Hexagonal SrCuSb from first principles

This crystal was derived from SrPtSb (P-6m2) by replacing Pt by Cu.

Method
The geometry is from r2SCAN (our DFT code, 500 eV cutoff) under symmetry constraints. Values from PBEsol (our DFT code) follow a separate relaxation.

Computing times, on virtual CPUs of a shared AMD EPYC server
Method | k-points | One run
r2SCAN (our DFT code) | 9×9×8 | 28 s on 1 CPU
PBEsol (our DFT code) | 9×9×8 | 26 s on 1 CPU
TM (VASP) | 9×9×8 | not given
SCAN (GPAW) | 9×9×8 | not given
HSE06 (our DFT code) | 7×7×7 | 52 s on 2 CPUs
One run is the wall time to compute the 3-atom cell from scratch, at fixed geometry with those k-points, plus any analysis of its bands, orbitals and charges, which differs between methods.

The plasma energy is the unscreened one, from the bands' slopes on the Fermi surface, which was sampled on a fine grid of its own, and not on the k-mesh. It is not the plasmon's energy, which is shifted by transitions between bands. Among metals that have been measured, Drude fits to optical data mostly come within 10% of such values for simple and noble metals. They are up to about 40% lower for transition metals and their compounds, and lower still for strongly correlated ones. The mean over directions is a root mean square, and can be far from the value in any one direction: here the values in the basal plane and along c differ by a factor of up to 1.5. The resistivity is only the part that phonons cause in a perfect, ordered crystal, by the Boltzmann equation with harmonic phonons and no thermal expansion. In tests, half of 74 compounds measured 1.1 to 2 times r2SCAN's value, or 1.2 to 2.1 times PBEsol's, in part from their defects. A quarter measured more, carbides often several times as much, and a few about a third less than was computed. The mean over directions is the inverse of the mean conductivity, and is near a polycrystal's value.

Structure
data_SrCuSb
_symmetry_space_group_name_H-M 'P-6m2'
_symmetry_Int_Tables_number 187
_cell_length_a 4.463
_cell_length_b 4.463
_cell_length_c 4.584
_cell_angle_alpha 90
_cell_angle_beta 90
_cell_angle_gamma 120
loop_
_atom_site_label
_atom_site_fract_x
_atom_site_fract_y
_atom_site_fract_z
Sr1 0 0 0
Sb1 0.6667 0.3333 0.5
Cu1 0.3333 0.6667 0.5

Stability
At 0 K, r2SCAN finds no imaginary vibration in a supercell of 81 atoms.

Properties
Property | r2SCAN | PBEsol
Formation energy (eV/atom) | −0.802 | −0.679
Volume per atom (Å³) | 26.37 | 25.48
Resistivity from phonons at 300 K (mean over directions), in μΩ cm | n/a | 48.2
Drude plasma energy (mean over directions), in eV | 1.83 | 2.27

It has no band gap in r2SCAN. It has none in HSE06 either.

Experiment
A sample of this composition has been made, with a cell that fits P63/mmc (quoted by Bioud et al., 2025).